Relaxed structures: CrMnSe4

One point defect at a time was put into a sheet of CrMnSe4: Mn-on-Cr antisite; Se vacancy (next to 2 Cr and 1 Mn); Mn vacancy. The perfect cell has 36 atoms. Its lattice was held, and the atoms relaxed.

A sheet of CrMnSe4, spin-polarized, relaxed in r2SCAN:
36
Lattice="-6.0217 10.457 0 -6.0217 -10.457 0 0 0 15.8731" pbc="T T F"
Se -7.002 -8.714 6.48
Se -4.032 -6.971 6.463
Se -7.002 -5.228 6.48
Se -4.032 -3.486 6.463
Se -7.002 -1.743 6.48
Se -10.053 0 6.463
Se -4.032 0 6.463
Se -7.002 1.743 6.48
Se -4.032 3.486 6.463
Se -7.002 5.228 6.48
Se -4.032 6.971 6.463
Se -7.002 8.714 6.48
Mn -6.022 -6.971 7.937
Cr -3.011 -5.228 7.937
Mn -6.022 -3.486 7.937
Cr -9.032 -1.743 7.937
Cr -3.011 -1.743 7.937
Mn -6.022 0 7.937
Mn 0 0 7.937
Cr -9.032 1.743 7.937
Cr -3.011 1.743 7.937
Mn -6.022 3.486 7.937
Cr -3.011 5.228 7.937
Mn -6.022 6.971 7.937
Se -5.041 -8.714 9.393
Se -8.012 -6.971 9.41
Se -5.041 -5.228 9.393
Se -8.012 -3.486 9.41
Se -5.041 -1.743 9.393
Se -8.012 0 9.41
Se -1.99 0 9.41
Se -5.041 1.743 9.393
Se -8.012 3.486 9.41
Se -5.041 5.228 9.393
Se -8.012 6.971 9.41
Se -5.041 8.714 9.393

A sheet of CrMnSe4, spin-polarized, relaxed in PBEsol:
36
Lattice="-5.8837 10.1613 0 -5.8837 -10.1613 0 0 0 15.8731" pbc="T T F"
Se -6.846 -8.468 6.478
Se -3.942 -6.774 6.467
Se -6.846 -5.081 6.478
Se -3.942 -3.387 6.467
Se -6.846 -1.694 6.478
Se -9.826 0 6.467
Se -3.942 0 6.467
Se -6.846 1.694 6.478
Se -3.942 3.387 6.467
Se -6.846 5.081 6.478
Se -3.942 6.774 6.467
Se -6.846 8.468 6.478
Mn -5.884 -6.774 7.937
Cr -2.942 -5.081 7.937
Mn -5.884 -3.387 7.937
Cr -8.825 -1.694 7.937
Cr -2.942 -1.694 7.937
Mn -5.884 0 7.937
Mn 0 0 7.937
Cr -8.825 1.694 7.937
Cr -2.942 1.694 7.937
Mn -5.884 3.387 7.937
Cr -2.942 5.081 7.937
Mn -5.884 6.774 7.937
Se -4.921 -8.468 9.395
Se -7.825 -6.774 9.406
Se -4.921 -5.081 9.395
Se -7.825 -3.387 9.406
Se -4.921 -1.694 9.395
Se -7.825 0 9.406
Se -1.941 0 9.406
Se -4.921 1.694 9.395
Se -7.825 3.387 9.406
Se -4.921 5.081 9.395
Se -7.825 6.774 9.406
Se -4.921 8.468 9.395

A neutral Mn-on-Cr antisite in a sheet of CrMnSe4, 36-atom cell, spin-polarized, relaxed in r2SCAN:
36
Lattice="-6.0217 10.457 0 -6.0217 -10.457 0 0 0 15.8731" pbc="T T F"
Se -7.005 -8.714 6.479
Se -6.997 -5.235 6.481
Se -4.036 -3.486 6.45
Se -7 -1.746 6.48
Se -10.035 0.015 6.488
Se -4.041 -0.001 6.465
Se -7.029 1.743 6.496
Se -10.035 3.471 6.488
Se -4.041 3.486 6.465
Se -7 5.231 6.48
Se -4.036 6.972 6.45
Se -6.997 8.721 6.481
Mn -6.028 -6.969 7.936
Cr -9.032 -5.219 7.937
Cr -3.011 -5.198 7.937
Mn -6.022 -3.486 7.937
Cr -9.032 -1.774 7.937
Cr -3.011 -1.753 7.937
Mn -6.015 -0.003 7.937
Mn -0.006 -0.003 7.936
Mn -9.032 1.743 7.937
Cr -3.011 1.743 7.937
Mn -6.015 3.488 7.937
Mn -6.022 6.971 7.937
Se -8.003 -6.971 9.408
Se -5.044 -5.226 9.393
Se -8.008 -3.485 9.423
Se -5.046 -1.736 9.392
Se -8.03 0.015 9.386
Se -1.981 -0.001 9.408
Se -11.036 1.743 9.377
Se -5.039 1.743 9.394
Se -8.03 3.471 9.386
Se -5.046 5.222 9.392
Se -8.008 6.971 9.423
Se -5.044 8.711 9.393

A neutral Mn-on-Cr antisite in a sheet of CrMnSe4, 36-atom cell, spin-polarized, relaxed in PBEsol:
36
Lattice="-5.8837 10.1613 0 -5.8837 -10.1613 0 0 0 15.8731" pbc="T T F"
Se -3.976 -3.393 6.41
Se -3.976 6.78 6.41
Se -6.844 -8.468 6.475
Se -6.845 -5.079 6.478
Se -6.845 -1.7 6.48
Se -9.792 -0.016 6.515
Se -3.927 -0.036 6.497
Se -6.868 1.694 6.495
Se -9.792 3.403 6.515
Se -3.927 3.423 6.497
Se -6.845 5.088 6.48
Se -6.845 8.466 6.478
Mn -5.89 -6.772 7.936
Cr -8.825 -4.965 7.937
Cr -2.942 -4.966 7.937
Mn -5.884 -3.387 7.937
Cr -8.825 -1.808 7.937
Cr -2.942 -1.81 7.937
Mn -5.877 -0.002 7.937
Mn -0.006 -0.002 7.936
Mn -8.825 1.694 7.937
Cr -2.942 1.694 7.937
Mn -5.877 3.389 7.937
Mn -5.884 6.774 7.937
Se -7.84 -6.738 9.376
Se -4.922 -5.074 9.393
Se -4.922 -1.695 9.395
Se -7.859 -0.016 9.358
Se -1.956 -0.036 9.376
Se -10.783 1.694 9.378
Se -4.924 1.694 9.398
Se -7.859 3.403 9.358
Se -4.922 5.082 9.395
Se -4.922 8.461 9.393
Se -7.791 -3.381 9.463
Se -7.791 6.768 9.463

A neutral Se vacancy (next to 2 Cr and 1 Mn) in a sheet of CrMnSe4, 36-atom cell, spin-polarized, relaxed in r2SCAN:
35
Lattice="-6.0217 10.457 0 -6.0217 -10.457 0 0 0 15.8731" pbc="T T F"
Se -4.033 -3.473 6.429
Se -4.057 0 6.442
Se -4.033 3.473 6.429
Se -6.965 -8.764 6.479
Se -6.984 -5.264 6.464
Se -10.014 -3.456 6.482
Se -7.054 -1.763 6.5
Se -7.054 1.763 6.5
Se -10.014 3.456 6.482
Se -6.984 5.264 6.464
Se -6.965 8.764 6.479
Mn -6.008 -6.996 7.927
Cr -2.988 -5.169 7.923
Mn -5.996 -3.522 7.908
Cr -3.021 -1.737 7.915
Mn -6.041 0 7.911
Cr -3.021 1.737 7.915
Mn -5.996 3.522 7.908
Cr -2.988 5.169 7.923
Mn -6.008 6.996 7.927
Cr -8.96 -1.91 8.066
Mn -0.185 0 8.058
Cr -8.96 1.91 8.066
Se -8.064 0 9.338
Se -8.001 -6.997 9.401
Se -5.031 -5.229 9.373
Se -7.978 -3.568 9.43
Se -11.057 -1.709 9.367
Se -5.05 -1.747 9.362
Se -11.057 1.709 9.367
Se -5.05 1.747 9.362
Se -7.978 3.568 9.43
Se -5.031 5.229 9.373
Se -8.001 6.997 9.401
Se -2.14 0 9.469

A neutral Se vacancy (next to 2 Cr and 1 Mn) in a sheet of CrMnSe4, 36-atom cell, spin-polarized, relaxed in PBEsol:
35
Lattice="-5.8837 10.1613 0 -5.8837 -10.1613 0 0 0 15.8731" pbc="T T F"
Se -9.802 -3.317 6.449
Se -4.015 0 6.386
Se -9.802 3.317 6.449
Se -6.81 -8.535 6.461
Se -6.828 -5.117 6.463
Se -3.915 -3.368 6.495
Se -6.926 -1.707 6.484
Se -6.926 1.707 6.484
Se -3.915 3.368 6.495
Se -6.828 5.117 6.463
Se -6.81 8.535 6.461
Mn -5.88 -6.818 7.921
Cr -8.807 -5.04 7.916
Mn -5.87 -3.415 7.908
Cr -2.951 -1.573 7.905
Mn -5.936 0 7.904
Cr -2.951 1.573 7.905
Mn -5.87 3.415 7.908
Cr -8.807 5.04 7.916
Mn -5.88 6.818 7.921
Cr -8.716 -1.952 8.105
Mn -0.17 0 8.057
Cr -8.716 1.952 8.105
Se -1.969 -3.357 9.334
Se -7.911 0 9.306
Se -1.969 3.357 9.334
Se -4.924 -5.092 9.365
Se -10.769 -1.661 9.368
Se -4.93 -1.678 9.357
Se -10.769 1.661 9.368
Se -4.93 1.678 9.357
Se -4.924 5.092 9.365
Se -7.749 -3.499 9.519
Se -2.03 0 9.517
Se -7.749 3.499 9.519

A neutral Mn vacancy in a sheet of CrMnSe4, 36-atom cell, spin-polarized, relaxed in r2SCAN:
35
Lattice="-6.0217 10.457 0 -6.0217 -10.457 0 0 0 15.8731" pbc="T T F"
Se -4.051 0 6.449
Se -4.023 -6.968 6.465
Se -7.002 -5.224 6.483
Se -4.032 -3.492 6.465
Se -6.998 -1.739 6.481
Se -6.998 1.739 6.481
Se -4.032 3.492 6.465
Se -7.002 5.224 6.483
Se -4.023 6.968 6.465
Se -7.019 -8.722 6.575
Se -10.026 0 6.563
Se -7.019 8.722 6.575
Mn -6.022 -6.991 7.937
Cr -3.011 -5.228 7.937
Mn -6.022 -3.485 7.937
Cr -9.036 -1.735 7.945
Cr -3.007 -1.735 7.928
Mn -6.022 0 7.937
Cr -9.036 1.735 7.945
Cr -3.007 1.735 7.928
Mn -6.022 3.485 7.937
Cr -3.011 5.228 7.937
Mn -6.022 6.991 7.937
Se -5.025 -8.722 9.298
Se -2.017 0 9.31
Se -5.025 8.722 9.298
Se -8.02 -6.968 9.408
Se -5.041 -5.224 9.39
Se -8.012 -3.492 9.409
Se -5.045 -1.739 9.392
Se -7.992 0 9.424
Se -5.045 1.739 9.392
Se -8.012 3.492 9.409
Se -5.041 5.224 9.39
Se -8.02 6.968 9.408

A neutral Mn vacancy in a sheet of CrMnSe4, 36-atom cell, spin-polarized, relaxed in PBEsol:
35
Lattice="-5.8837 10.1613 0 -5.8837 -10.1613 0 0 0 15.8731" pbc="T T F"
Se -9.842 0 6.426
Se -3.978 0 6.41
Se -6.842 -5.116 6.48
Se -9.795 -3.337 6.507
Se -3.9 -3.339 6.515
Se -6.843 -1.697 6.495
Se -0.984 -1.684 6.504
Se -6.843 1.697 6.495
Se -0.984 1.684 6.504
Se -9.795 3.337 6.507
Se -3.9 3.339 6.515
Se -6.842 5.116 6.48
Mn -5.884 -6.868 7.937
Cr -2.942 -5.081 7.937
Mn -5.884 -3.421 7.937
Cr -8.876 -1.522 7.934
Cr -2.892 -1.522 7.939
Mn -5.884 0 7.937
Cr -8.876 1.522 7.934
Cr -2.892 1.522 7.939
Mn -5.884 3.421 7.937
Cr -2.942 5.081 7.937
Mn -5.884 6.868 7.937
Se -4.925 -5.116 9.393
Se -7.868 -3.339 9.358
Se -1.972 -3.337 9.366
Se -10.783 -1.684 9.369
Se -4.924 -1.697 9.378
Se -1.925 0 9.447
Se -10.783 1.684 9.369
Se -4.924 1.697 9.378
Se -7.868 3.339 9.358
Se -1.972 3.337 9.366
Se -4.925 5.116 9.393
Se -7.789 0 9.463
